Relaxed structures: Ni2GeSi

In Ni2GeSi, every Ni atom was replaced by Co, Pd, Ir or Pt. Each began in the structure of Ni2GeSi, and the atoms and the lattice relaxed within its symmetry.

Pt2GeSi (P21/m), held on the lattice of Ni2GeSi, relaxed in PBEsol (VASP):
{"group": "P2_1/m", "cell": {"a": 5.224, "b": 3.377, "c": 5.659, "beta": 90.08}, "sites": [["Ge", "2e", 0.1675, 0.75, 0.5849], ["Pt", "2e", 0.0186, 0.75, 0.1759], ["Pt", "2e", 0.4877, 0.25, 0.6911], ["Si", "2e", 0.3327, 0.25, 0.0811]]}
